Computed properties of Sr4Ni4Sb3AsN2 (P1)

This crystal was modelled from Sr2Ni2As2N (C2/m) by replacing 75% of the As by Sb in an ordered pattern.

The geometry is from r2SCAN (our DFT code, 500 eV cutoff). Single-point runs followed with the hybrid HSE06 (our DFT code). Values from PBEsol (our DFT code) follow a separate relaxation.

Computing times, on virtual CPUs of a shared AMD EPYC server
Method | k-points | One run
r2SCAN (our DFT code) | 6×6×5 | 4.3 min on 2 CPUs
r2SCAN (VASP) | 6×6×5 | not given
PBEsol (our DFT code) | 6×6×5 | 2.3 min on 2 CPUs
r2SCAN+rVV10 (our DFT code) | 6×6×5 | 2.9 min on 2 CPUs
HSE06 (our DFT code) | 6×6×5 | 2.2 min on 12 CPUs
PBEsol+DMFT (w2dynamics) | 6×6×4 | not given
One run is the wall time to compute the 14-atom cell from scratch, at fixed geometry with those k-points, plus any analysis of its bands, orbitals and charges, which differs between methods. DMFT's k-points and times are for primitive cells, which can have fewer atoms, and one run covers its bands and all the iterations of its loop.

The properties listed below are for a state with no moment on Ni. HSE06 tends to make a metal's bands too wide and its moments too large, so a GGA is often nearer to measurement. The density of states is a broadened average over interpolated bands, and can be 20% or more from the value at the Fermi level itself.

The crystal is triclinic (P1). Its primitive cell in extended XYZ format, in Å:
14
Lattice="-3.6148 2.0484 -4.9654 3.6806 -2.0475 -4.8893 -0.0046 -8.2 0.0007" pbc="T T T"
N 0.069 -8.194 -9.817
N 3.659 -6.152 -4.891
Ni -0.596 0.006 -1.619
Ni -0.721 -4.105 -1.63
Ni 0.662 -8.113 -8.15
Ni 0.661 -4.184 -8.194
Sb 0.548 -2.055 -6.782
Sb -0.46 -6.151 -3.093
Sb -0.469 -2.048 -3.09
As 0.586 -6.141 -6.853
Sr 1.983 -8.184 -4.382
Sr 1.975 -4.113 -4.406
Sr -1.902 0.019 -5.472
Sr -1.888 -4.127 -5.489

Property | Method and value
Formation energy (eV/atom) | r2SCAN gives −0.690, PBEsol gives −0.646
Volume per atom (Å³) | r2SCAN gives 21.06, PBEsol gives 20.29
Density of states within 0.4 eV of E_F (states/eV per atom) | r2SCAN gives 0.56, HSE06 gives 0.42, PBEsol gives 0.58

It has no band gap in r2SCAN. It has none in HSE06 either. Dynamical mean-field theory (PBEsol+DMFT in w2dynamics; U = 8.9 eV and J = 0.93 eV on Ni d; a static U of 2 eV on As p and 6 eV on N p and 2 eV on Sb p) describes the paramagnet at 600 K. Such results depend on U and J, and some true Mott insulators stay metals. The paramagnet is a Fermi liquid. It has a mass enhancement of 1.3 and no large unscreened d moment.

At 0 K, the machine-learned potential MACE-MPA-0 finds no imaginary vibration in a supercell of 56 atoms. Its r2SCAN energy of mixing from Sr2Ni2As2N and Sr2Ni2Sb2N in the C2/m structure is +11 meV/atom.